Relaxed structures: ZrGeSiN4

Biaxial strain was applied to ZrGeSiN4 in the (001) plane. Positive strain is tensile. Indices refer to the conventional cell of the ordered crystal (Imma). The atoms and the rest of the lattice relaxed, so that the only stress is the imposed one.

ZrGeSiN4 (Imma), unstable to distortion according to a learned potential, relaxed in PBEsol (Quantum ESPRESSO):
{"group": "Imma", "cell": {"a": 5.951, "b": 5.956, "c": 8.442}, "sites": [["Ge", "4d", 0.25, 0.25, 0.75], ["N", "8h", 0, 0.0108, 0.7416], ["N", "8i", 0.2433, 0.25, 0.4987], ["Si", "4e", 0, 0.25, 0.3813], ["Zr", "4a", 0, 0, 0]]}

ZrGeSiN4 (Imma), -0.5% biaxial strain in the (001) plane, relaxed in r2SCAN (VASP):
{"group": "Imma", "cell": {"a": 5.925, "b": 5.942, "c": 8.487}, "sites": [["Ge", "4d", 0.25, 0.25, 0.75], ["N", "8h", 0, 0.0105, 0.742], ["N", "8i", 0.2415, 0.25, 0.4993], ["Si", "4e", 0, 0.25, 0.3817], ["Zr", "4a", 0, 0, 0]]}

ZrGeSiN4 (Imma), -0.5% biaxial strain in the (001) plane, relaxed in PBEsol (Quantum ESPRESSO):
{"group": "Imma", "cell": {"a": 5.921, "b": 5.926, "c": 8.483}, "sites": [["Ge", "4d", 0.25, 0.25, 0.75], ["N", "8h", 0, 0.0109, 0.7423], ["N", "8i", 0.2424, 0.25, 0.4985], ["Si", "4e", 0, 0.25, 0.3807], ["Zr", "4a", 0, 0, 0]]}

ZrGeSiN4 (Imma), +0.5% biaxial strain in the (001) plane, relaxed in r2SCAN (VASP):
{"group": "Imma", "cell": {"a": 5.985, "b": 6.001, "c": 8.406}, "sites": [["Ge", "4d", 0.25, 0.25, 0.75], ["N", "8h", 0, 0.01, 0.7407], ["N", "8i", 0.243, 0.25, 0.4998], ["Si", "4e", 0, 0.25, 0.3828], ["Zr", "4a", 0, 0, 0]]}

ZrGeSiN4 (Imma), +0.5% biaxial strain in the (001) plane, relaxed in PBEsol (Quantum ESPRESSO):
{"group": "Imma", "cell": {"a": 5.981, "b": 5.985, "c": 8.4}, "sites": [["Ge", "4d", 0.25, 0.25, 0.75], ["N", "8h", 0, 0.0106, 0.7409], ["N", "8i", 0.2441, 0.25, 0.4989], ["Si", "4e", 0, 0.25, 0.3819], ["Zr", "4a", 0, 0, 0]]}

ZrGeSiN4 (Imma), +1% biaxial strain in the (001) plane, relaxed in r2SCAN (VASP):
{"group": "Imma", "cell": {"a": 6.015, "b": 6.031, "c": 8.365}, "sites": [["Ge", "4d", 0.25, 0.25, 0.75], ["N", "8h", 0, 0.0095, 0.74], ["N", "8i", 0.2437, 0.25, 0.5003], ["Si", "4e", 0, 0.25, 0.3834], ["Zr", "4a", 0, 0, 0]]}

ZrGeSiN4 (Imma), +1% biaxial strain in the (001) plane, relaxed in PBEsol (Quantum ESPRESSO):
{"group": "Imma", "cell": {"a": 6.01, "b": 6.015, "c": 8.357}, "sites": [["Ge", "4d", 0.25, 0.25, 0.75], ["N", "8h", 0, 0.0103, 0.7401], ["N", "8i", 0.2449, 0.25, 0.4992], ["Si", "4e", 0, 0.25, 0.3824], ["Zr", "4a", 0, 0, 0]]}

ZrGeSiN4 (Imma), +1% biaxial strain in the (001) plane, other dimensions held, relaxed in r2SCAN (VASP):
{"group": "Imma", "cell": {"a": 6.015, "b": 6.031, "c": 8.447}, "sites": [["Ge", "4d", 0.25, 0.25, 0.75], ["N", "8h", 0, 0.0102, 0.741], ["N", "8i", 0.2434, 0.25, 0.4994], ["Si", "4e", 0, 0.25, 0.3831], ["Zr", "4a", 0, 0, 0]]}

ZrGeSiN4 (Imma), +1% biaxial strain in the (001) plane, other dimensions held, relaxed in PBEsol (Quantum ESPRESSO):
{"group": "Imma", "cell": {"a": 6.01, "b": 6.015, "c": 8.441}, "sites": [["Ge", "4d", 0.25, 0.25, 0.75], ["N", "8h", 0, 0.0108, 0.7412], ["N", "8i", 0.2445, 0.25, 0.4983], ["Si", "4e", 0, 0.25, 0.3821], ["Zr", "4a", 0, 0, 0]]}
